Computed properties of InBiTa2O8 (I-4)

This crystal was derived from BiVO4 (C2/c) by making a 1 + 1 superlattice of Bi and In (001) planes, then replacing V by Ta.

The geometry is from HSE06 (VASP, 520 eV cutoff) under symmetry constraints. Values from r2SCAN (VASP) and the machine-learned potential CHGNet 0.3.0+D3(BJ) follow a separate relaxation.

Computing times, on virtual CPUs of a shared Intel Xeon server
Method | k-points | One run
HSE06 (VASP) | 3×3×3 | 5.1 min on 16 CPUs
r2SCAN (VASP) | 5×5×5 | 4 min on 1 CPU
mBJ (VASP) | 5×5×5 | 4 min on 1 CPU
M06-SX (VASP) | 3×3×3 | 3.2 min on 12 CPUs
CHGNet 0.3.0+D3(BJ) | n/a | under 1 s on 1 CPU
One run is the wall time to compute the 12-atom cell from scratch, at fixed geometry with those k-points, plus any analysis of its bands, orbitals and charges, which differs between methods. Semilocal runs correct the energies, forces and stresses of HSE06 (VASP) for a coarse k-mesh, and a single run's time leaves them out.

A machine-learned potential finds that this structure, once disturbed, distorts and gains at least 17 meV per atom. Spin-orbit coupling is left out of the properties listed below, though the crystal holds Bi. The HSE06 k-mesh is coarse, which can put its gap about 0.05 eV off.

{"space_group": "I-4 (No. 82)", "abc_angstrom": [5.198, 5.198, 11], "angles": [90, 90, 90], "sites": [["O", "8g", 0.3266, 0.2477, 0.3436], ["O", "8g", 0.2534, 0.3094, 0.0868], ["Ta", "2b", 0, 0, 0.5], ["Ta", "2d", 0.5, 0, 0.25], ["In", "2a", 0, 0, 0], ["Bi", "2c", 0, 0.5, 0.25]]}

Property | Method and value
Band gap (eV) | HSE06 gives 3.06, r2SCAN gives 2.25
Formation energy (eV/atom) | HSE06 gives −2.269, r2SCAN gives −2.451
Volume per atom (Å³) | HSE06 gives 12.38, r2SCAN gives 12.44, CHGNet 0.3.0+D3(BJ) gives 12.49
Harmonic-mean electron mass (m_e) | r2SCAN gives 0.998
Harmonic-mean hole mass (m_e) | HSE06 gives 1.57, r2SCAN gives 1.69

In HSE06 the gap is indirect. GAM in the program VASP disagrees on the harmonic-mean hole mass, giving 2.30 m_e.

At 0 K, CHGNet 0.3.0+D3(BJ) finds it unstable, with imaginary vibration at the zone centre (down to 79i cm⁻¹).